Relaxed structures: WCo2

In WCo2, every W atom was replaced by V, Cr, Nb or Mo. Each began in the structure of WCo2, and the atoms and the lattice relaxed within its symmetry.

VCo2 (Immm), held on the lattice of WCo2, spin-polarized, relaxed in PBEsol:
{"group": "Immm", "cell": {"a": 2.607, "b": 3.536, "c": 7.713}, "sites": [["Co", "4i", 0, 0, 0.3299], ["V", "2a", 0, 0, 0]]}
